Relaxed structures: HfZrTi2O8

Hydrostatic pressure was applied to HfZrTi2O8. The atoms and the lattice relaxed at each pressure.

HfZrTi2O8 (Pmm2), at 2.5 GPa, relaxed in PBEsol (Quantum ESPRESSO):
{"group": "Pmm2", "cell": {"a": 3.447, "b": 3.483, "c": 10.198}, "sites": [["Hf", "1a", 0, 0, 0.5051], ["O", "1b", 0, 0.5, 0.0827], ["O", "1b", 0, 0.5, 0.3484], ["O", "1b", 0, 0.5, 0.6034], ["O", "1b", 0, 0.5, 0.8402], ["O", "1c", 0.5, 0, 0.1462], ["O", "1c", 0.5, 0, 0.4035], ["O", "1c", 0.5, 0, 0.6663], ["O", "1c", 0.5, 0, 0.9092], ["Ti", "1a", 0, 0, 0.9959], ["Ti", "1d", 0.5, 0.5, 0.7535], ["Zr", "1d", 0.5, 0.5, 0.2455]]}

HfZrTi2O8 (Pmm2), at 5 GPa, relaxed in PBEsol (Quantum ESPRESSO):
{"group": "Pmm2", "cell": {"a": 3.439, "b": 3.471, "c": 10.131}, "sites": [["Hf", "1a", 0, 0, 0.5052], ["O", "1b", 0, 0.5, 0.0838], ["O", "1b", 0, 0.5, 0.3495], ["O", "1b", 0, 0.5, 0.6047], ["O", "1b", 0, 0.5, 0.8417], ["O", "1c", 0.5, 0, 0.1449], ["O", "1c", 0.5, 0, 0.4024], ["O", "1c", 0.5, 0, 0.6653], ["O", "1c", 0.5, 0, 0.9078], ["Ti", "1a", 0, 0, 0.9956], ["Ti", "1d", 0.5, 0.5, 0.7538], ["Zr", "1d", 0.5, 0.5, 0.2454]]}

HfZrTi2O8 (Pmm2), at 7.5 GPa, relaxed in PBEsol (Quantum ESPRESSO):
{"group": "Pmm2", "cell": {"a": 3.43, "b": 3.46, "c": 10.072}, "sites": [["Hf", "1a", 0, 0, 0.5052], ["O", "1b", 0, 0.5, 0.0847], ["O", "1b", 0, 0.5, 0.3505], ["O", "1b", 0, 0.5, 0.6059], ["O", "1b", 0, 0.5, 0.8429], ["O", "1c", 0.5, 0, 0.1437], ["O", "1c", 0.5, 0, 0.4014], ["O", "1c", 0.5, 0, 0.6643], ["O", "1c", 0.5, 0, 0.9066], ["Ti", "1a", 0, 0, 0.9954], ["Ti", "1d", 0.5, 0.5, 0.754], ["Zr", "1d", 0.5, 0.5, 0.2454]]}
